Relaxed structures: LuNi2B2C

Biaxial strain was applied to LuNi2B2C in the (001) plane. Positive strain is tensile. Indices refer to the conventional cell of the ordered crystal (I4/mmm). The atoms and the rest of the lattice relaxed, so that the only stress is the imposed one.

LuNi2B2C (I4/mmm), -1.5% biaxial strain in the (001) plane, relaxed in PBEsol (VASP):
{"group": "I4/mmm", "cell": {"a": 3.38, "c": 10.595}, "sites": [["B", "4e", 0, 0, 0.3593], ["C", "2b", 0, 0, 0.5], ["Lu", "2a", 0, 0, 0], ["Ni", "4d", 0, 0.5, 0.25]]}

LuNi2B2C (I4/mmm), +1.5% biaxial strain in the (001) plane, relaxed in PBEsol (VASP):
{"group": "I4/mmm", "cell": {"a": 3.483, "c": 10.316}, "sites": [["B", "4e", 0, 0, 0.3555], ["C", "2b", 0, 0, 0.5], ["Lu", "2a", 0, 0, 0], ["Ni", "4d", 0, 0.5, 0.25]]}

LuNi2B2C (I4/mmm), +3% biaxial strain in the (001) plane, relaxed in PBEsol (VASP):
{"group": "I4/mmm", "cell": {"a": 3.534, "c": 10.147}, "sites": [["B", "4e", 0, 0, 0.3531], ["C", "2b", 0, 0, 0.5], ["Lu", "2a", 0, 0, 0], ["Ni", "4d", 0, 0.5, 0.25]]}

LuNi2B2C (I4/mmm), +3% biaxial strain in the (001) plane, other dimensions held, relaxed in PBEsol (VASP):
{"group": "I4/mmm", "cell": {"a": 3.534, "c": 10.471}, "sites": [["B", "4e", 0, 0, 0.3564], ["C", "2b", 0, 0, 0.5], ["Lu", "2a", 0, 0, 0], ["Ni", "4d", 0, 0.5, 0.25]]}
